Relaxed structures: AuCu2Sn3

One point defect at a time was put into AuCu2Sn3: Sn vacancy (site 1 of 3); Au interstitial; O interstitial. The perfect cell has 36 atoms. Its lattice was held, and the atoms relaxed.

AuCu2Sn3 (P-3m1), relaxed in r2SCAN+D3(BJ)-ATM:
{"group": "P-3m1", "cell": {"a": 4.193, "c": 15.541}, "sites": [["Au", "2c", 0, 0, 0.3292], ["Cu", "1a", 0, 0, 0], ["Cu", "1b", 0, 0, 0.5], ["Cu", "2c", 0, 0, 0.1583], ["Sn", "2d", "1/3", "2/3", 0.2359], ["Sn", "2d", "1/3", "2/3", 0.5775], ["Sn", "2d", "1/3", "2/3", 0.921]]}

A neutral Sn vacancy (site 1 of 3) in AuCu2Sn3 (P-3m1), 36-atom cell, relaxed in r2SCAN:
{"group": "P31m", "cell": {"a": 7.297, "c": 15.594}, "sites": [["Au", "3c", 0, 0.3342, 0.3292], ["Au", "3c", 0, 0.3417, 0.6713], ["Cu", "3c", 0, 0.3307, 0.5002], ["Cu", "3c", 0, 0.3369, 0.158], ["Cu", "3c", 0, 0.3381, 0.8419], ["Cu", "3c", 0, 0.3402, 0.0001], ["Sn", "1a", 0, 0, 0.2343], ["Sn", "1a", 0, 0, 0.5823], ["Sn", "2b", "1/3", "2/3", 0.2333], ["Sn", "2b", "1/3", "2/3", 0.5772], ["Sn", "2b", "1/3", "2/3", 0.9207], ["Sn", "3c", 0, 0.6667, 0.4224], ["Sn", "3c", 0, 0.6752, 0.0766], ["Sn", "3c", 0, 0.6758, 0.767]]}

A neutral Sn vacancy (site 1 of 3) in AuCu2Sn3 (P-3m1), 36-atom cell, relaxed in PBEsol:
{"group": "P31m", "cell": {"a": 7.259, "c": 15.485}, "sites": [["Au", "3c", 0, 0.3341, 0.3292], ["Au", "3c", 0, 0.3416, 0.6714], ["Cu", "3c", 0, 0.3308, 0.5003], ["Cu", "3c", 0, 0.337, 0.158], ["Cu", "3c", 0, 0.3374, 0.842], ["Cu", "3c", 0, 0.339, 0.9999], ["Sn", "1a", 0, 0, 0.2343], ["Sn", "1a", 0, 0, 0.5826], ["Sn", "2b", "1/3", "2/3", 0.2336], ["Sn", "2b", "1/3", "2/3", 0.5776], ["Sn", "2b", "1/3", "2/3", 0.9208], ["Sn", "3c", 0, 0.6667, 0.4222], ["Sn", "3c", 0, 0.6748, 0.076], ["Sn", "3c", 0, 0.6755, 0.7671]]}

A neutral Sn vacancy (site 1 of 3) in AuCu2Sn3 (P-3m1), 36-atom cell, relaxed in r2SCAN+D3(BJ)-ATM:
{"group": "P31m", "cell": {"a": 7.262, "c": 15.541}, "sites": [["Au", "3c", 0, 0.658, 0.3285], ["Au", "3c", 0, 0.6657, 0.6709], ["Cu", "3c", 0, 0.6613, 0.0001], ["Cu", "3c", 0, 0.6631, 0.8421], ["Cu", "3c", 0, 0.6634, 0.1579], ["Cu", "3c", 0, 0.6694, 0.4998], ["Sn", "1a", 0, 0, 0.4176], ["Sn", "1a", 0, 0, 0.7659], ["Sn", "2b", "1/3", "2/3", 0.0793], ["Sn", "2b", "1/3", "2/3", 0.423], ["Sn", "2b", "1/3", "2/3", 0.7669], ["Sn", "3c", 0, 0.3244, 0.2326], ["Sn", "3c", 0, 0.3251, 0.9236], ["Sn", "3c", 0, 0.3332, 0.5775]]}

A neutral Au interstitial in AuCu2Sn3 (P-3m1), 36-atom cell, relaxed in r2SCAN:
{"group": "P31m", "cell": {"a": 7.297, "c": 15.594}, "sites": [["Au", "1a", 0, 0, 0.9155], ["Au", "3c", 0, 0.6575, 0.6638], ["Au", "3c", 0, 0.6681, 0.3262], ["Cu", "3c", 0, 0.6613, 0.1571], ["Cu", "3c", 0, 0.6683, 0.4949], ["Cu", "3c", 0, 0.6766, 0], ["Cu", "3c", 0, 0.6766, 0.8332], ["Sn", "1a", 0, 0, 0.0961], ["Sn", "1a", 0, 0, 0.4185], ["Sn", "1a", 0, 0, 0.7351], ["Sn", "2b", "1/3", "2/3", 0.0754], ["Sn", "2b", "1/3", "2/3", 0.4187], ["Sn", "2b", "1/3", "2/3", 0.76], ["Sn", "3c", 0, 0.3337, 0.5698], ["Sn", "3c", 0, 0.3355, 0.2346], ["Sn", "3c", 0, 0.37, 0.917]]}

A neutral Au interstitial in AuCu2Sn3 (P-3m1), 36-atom cell, relaxed in PBEsol:
{"group": "P31m", "cell": {"a": 7.259, "c": 15.485}, "sites": [["Au", "1a", 0, 0, 0.9152], ["Au", "3c", 0, 0.6566, 0.6637], ["Au", "3c", 0, 0.6684, 0.3263], ["Cu", "3c", 0, 0.6609, 0.1572], ["Cu", "3c", 0, 0.6678, 0.4949], ["Cu", "3c", 0, 0.6781, 0.833], ["Cu", "3c", 0, 0.6785, 0], ["Sn", "1a", 0, 0, 0.0963], ["Sn", "1a", 0, 0, 0.4183], ["Sn", "1a", 0, 0, 0.7347], ["Sn", "2b", "1/3", "2/3", 0.0755], ["Sn", "2b", "1/3", "2/3", 0.4182], ["Sn", "2b", "1/3", "2/3", 0.7597], ["Sn", "3c", 0, 0.3328, 0.5701], ["Sn", "3c", 0, 0.3355, 0.235], ["Sn", "3c", 0, 0.3711, 0.9172]]}

A neutral Au interstitial in AuCu2Sn3 (P-3m1), 36-atom cell, relaxed in r2SCAN+D3(BJ)-ATM:
{"group": "P31m", "cell": {"a": 7.262, "c": 15.541}, "sites": [["Au", "1a", 0, 0, 0.0844], ["Au", "3c", 0, 0.332, 0.6738], ["Au", "3c", 0, 0.3429, 0.3362], ["Cu", "3c", 0, 0.3231, 0.1668], ["Cu", "3c", 0, 0.3233, 0.9999], ["Cu", "3c", 0, 0.3318, 0.5051], ["Cu", "3c", 0, 0.3389, 0.843], ["Sn", "1a", 0, 0, 0.2649], ["Sn", "1a", 0, 0, 0.5814], ["Sn", "1a", 0, 0, 0.9037], ["Sn", "2b", "1/3", "2/3", 0.2395], ["Sn", "2b", "1/3", "2/3", 0.5811], ["Sn", "2b", "1/3", "2/3", 0.9246], ["Sn", "3c", 0, 0.6297, 0.083], ["Sn", "3c", 0, 0.6646, 0.7657], ["Sn", "3c", 0, 0.6667, 0.4304]]}

A neutral O interstitial in AuCu2Sn3 (P-3m1), 36-atom cell, relaxed in r2SCAN:
37
Lattice="0 7.2974 0 -6.3198 3.6487 0 0 0 15.5939" pbc="T T T"
Sn -0.141 2.327 0.934
Sn -2.115 6.032 1.206
Sn -4.239 9.711 1.206
Cu -2.25 3.698 2.495
Cu -0.008 7.113 2.495
Cu -3.953 7.424 2.484
O -5.68 6.427 2.778
Sn -2.001 1.253 3.686
Sn -4.278 4.928 3.77
Sn -6.276 8.39 3.77
Au -2.046 3.613 5.179
Au -6.299 3.683 5.179
Au -4.061 7.362 5.213
Sn -4.159 2.465 6.637
Sn -6.22 6.115 6.639
Sn -2.031 6.075 6.637
Cu -6.248 3.656 7.832
Cu -2.043 3.671 7.832
Cu -4.142 7.314 7.851
Sn -2.055 1.222 9.015
Sn -4.161 4.865 9.043
Sn -6.273 8.523 9.043
Au -6.291 3.642 10.482
Au -2.077 3.641 10.482
Au -4.163 7.302 10.476
Sn -4.186 2.422 11.919
Sn -6.299 6.069 11.9
Sn -2.082 6.074 11.919
Cu -6.291 3.649 13.133
Cu -2.071 3.637 13.133
Cu -4.225 7.267 13.108
Sn -2.143 8.469 14.278
Sn -4.208 4.851 14.365
Sn -6.308 8.489 14.365
Cu -2.176 3.631 15.592
Cu -0.029 7.21 15.592
Cu -4.196 7.283 15.572

A neutral O interstitial in AuCu2Sn3 (P-3m1), 36-atom cell, relaxed in PBEsol:
37
Lattice="0 7.2594 0 -6.2868 3.6297 0 0 0 15.4854" pbc="T T T"
Sn -0.122 2.326 0.915
Sn -2.098 6.012 1.207
Sn -4.204 9.66 1.207
Cu -2.204 3.678 2.473
Cu -3.964 7.366 2.477
Cu -6.278 10.735 2.473
O -5.683 6.374 2.794
Sn -1.991 1.247 3.648
Sn -4.231 4.882 3.75
Sn -6.249 8.378 3.75
Au -2.046 3.595 5.144
Au -6.271 3.654 5.144
Au -4.036 7.325 5.172
Sn -4.146 2.448 6.59
Sn -2.027 6.039 6.59
Sn -6.193 6.08 6.572
Cu -6.222 3.638 7.777
Cu -2.035 3.646 7.777
Cu -4.129 7.271 7.793
Sn -2.046 1.215 8.955
Sn -4.144 4.84 8.984
Sn -6.243 8.474 8.984
Au -6.26 3.621 10.407
Au -2.069 3.622 10.407
Au -4.14 7.265 10.402
Sn -4.165 2.41 11.835
Sn -6.265 6.038 11.813
Sn -2.07 6.041 11.835
Cu -6.26 3.633 13.039
Cu -2.059 3.615 13.039
Cu -4.201 7.23 13.019
Sn -2.131 8.425 14.188
Sn -4.181 4.824 14.256
Sn -6.275 8.45 14.256
Cu -2.161 3.619 15.48
Cu -4.174 7.245 15.471
Cu -0.022 7.172 15.48

A neutral O interstitial in AuCu2Sn3 (P-3m1), 36-atom cell, relaxed in r2SCAN+D3(BJ)-ATM:
37
Lattice="0 7.2621 0 -6.2892 3.6311 0 0 0 15.5407" pbc="T T T"
Sn -0.135 2.319 0.927
Sn -2.104 6.004 1.203
Sn -4.218 9.664 1.203
Cu -2.231 3.678 2.483
Cu -0.006 7.086 2.483
Cu -3.939 7.385 2.477
O -5.665 6.388 2.779
Sn -1.99 1.248 3.669
Sn -4.249 4.9 3.755
Sn -6.246 8.359 3.755
Au -2.038 3.599 5.16
Au -6.267 3.662 5.16
Au -4.04 7.327 5.193
Sn -4.141 2.452 6.617
Sn -2.022 6.045 6.617
Sn -6.192 6.084 6.612
Cu -6.22 3.639 7.805
Cu -2.034 3.651 7.805
Cu -4.125 7.278 7.823
Sn -2.045 1.216 8.983
Sn -4.142 4.842 9.01
Sn -6.242 8.48 9.01
Au -6.26 3.624 10.447
Au -2.067 3.624 10.447
Au -4.143 7.267 10.441
Sn -4.166 2.41 11.883
Sn -6.268 6.04 11.862
Sn -2.071 6.044 11.883
Cu -6.261 3.632 13.088
Cu -2.061 3.619 13.088
Cu -4.204 7.232 13.066
Sn -2.132 8.428 14.234
Sn -4.187 4.827 14.315
Sn -6.278 8.449 14.315
Cu -2.165 3.614 15.537
Cu -4.178 7.247 15.523
Cu -0.029 7.175 15.537
